Monoclinic Mg5CuO6 from first principles

This crystal was modelled from Mg5ZnO6 (Cm; itself made from MgO by substitution) by replacing Zn by Cu.

We optimised the atoms and lattice with plane-wave PBEsol, keeping the symmetry. We then ran r2SCAN+D3(BJ)-ATM on the result. For comparison we relaxed it with the machine-learned potential SevenNet-0.

Computing times, on virtual CPUs of a shared Intel Xeon (Granite Rapids) server
Method | k-points | One run
PBEsol | 8×8×4 | 2.6 min on 4 CPUs
r2SCAN+D3(BJ)-ATM | 8×8×4 | 4.1 min on 2 CPUs
SevenNet-0 | n/a | under 1 s on 1 CPU
One run is the wall time to compute the 12-atom cell from scratch, at fixed geometry with those k-points, plus any analysis of its bands, orbitals and charges, which differs between methods.

Bulk Mg5CuO6 was computed with parallel spins. At its relaxed geometry under PBEsol, the lower of two antiparallel starts ends within 15 meV per magnetic atom, so the true order is left open.

data_Mg5CuO6
_symmetry_space_group_name_H-M 'Cm'
_symmetry_Int_Tables_number 8
_cell_length_a 10.23
_cell_length_b 3.551
_cell_length_c 7.293
_cell_angle_alpha 90
_cell_angle_beta 91.56
_cell_angle_gamma 90
loop_
_atom_site_label
_atom_site_fract_x
_atom_site_fract_y
_atom_site_fract_z
O1 0.8104 0 0.1407
O2 0.195 0 0.8632
O3 0.1345 0 0.4675
O4 0.5306 0 0.1927
O5 0.4739 0 0.8038
O6 0.8533 0 0.5366
Mg1 0.6408 0 0.9677
Mg2 0.3644 0 0.0319
Mg3 0.693 0 0.3618
Mg4 0.3056 0 0.6394
Mg5 0.0243 0 0.6927
Cu1 0.9742 0 0.3021

Band gap (eV): PBEsol gives 0.00, r2SCAN+D3(BJ)-ATM gives 0.55
Formation energy (eV/atom): PBEsol gives −2.313, SevenNet-0 gives −2.291
Spin moment per atom (μB): PBEsol gives 0.08, r2SCAN+D3(BJ)-ATM gives 0.08
Volume per atom (Å³): PBEsol gives 11.04, SevenNet-0 gives 11.38

It has no band gap in PBEsol.

At 0 K, SevenNet-0 finds no imaginary vibration in a supercell of 48 atoms.